LaZn2GaAl (Imm2)

The starting structure is a calculated one from the Alexandria database (agm005004392).

Method
Structure relaxed by r2SCAN in our DFT code. Relaxed separately: PBEsol (our DFT code) and the machine-learned potential PET-MAD-S 1.6.

Computing times, on virtual CPUs of a shared AMD EPYC server
Method | k-points | One run
r2SCAN (our DFT code) | 9×9×9 | 74 s on 1 CPU
r2SCAN (VASP) | 9×9×9 | not given
PBEsol (our DFT code) | 9×9×9 | 51 s on 1 CPU
OFR2 (VASP) | 9×9×9 | not given
mBEEF (VASP) | 9×9×9 | not given
r2SCAN+SOC (our DFT code) | 9×9×9 | 1.8 min on 2 CPUs
HSE06 (our DFT code) | 9×9×9 | 55 s on 8 CPUs
PET-MAD-S 1.6 | n/a | under 1 s on 1 CPU
One run is the wall time to compute the 5-atom cell from scratch, at fixed geometry with those k-points, plus any analysis of its bands, orbitals and charges, which differs between methods.

The density of states is a broadened average over interpolated bands, and can be 20% or more from the value at the Fermi level itself.

Properties
Property | Method and value
Formation energy (eV/atom) | r2SCAN gives −0.542, PBEsol gives −0.492, PET-MAD-S 1.6 gives −0.542
Volume per atom (Å³) | r2SCAN gives 19.63, PBEsol gives 19.11, PET-MAD-S 1.6 gives 19.39
Bulk modulus (GPa) | PBEsol gives 83, PET-MAD-S 1.6 gives 76
Density of states at E_F (states/eV per atom) | r2SCAN gives 0.27, PBEsol gives 0.29
Shear modulus (GPa) | PBEsol gives 53, PET-MAD-S 1.6 gives 43
Debye temperature from elasticity (K) | PBEsol gives 357, PET-MAD-S 1.6 gives 321
Highest phonon at Γ (cm⁻¹) | PBEsol gives 269, PET-MAD-S 1.6 gives 260

It has no band gap in r2SCAN. It has none in HSE06 either.

Stability
At 0 K, PBEsol finds no imaginary vibration at the zone centre.

Structure
The crystal is orthorhombic (Imm2). Its primitive cell in extended XYZ format, in Å:
5
Lattice="-4.241 0 0 0 4.2583 0 2.1205 -2.1292 -5.4338" pbc="T T T"
Al -2.121 0 -2.724
Zn -2.12 2.129 -1.308
Zn 0 2.129 -2.734
Ga 0 0 -4.247
La 0 0 -0.009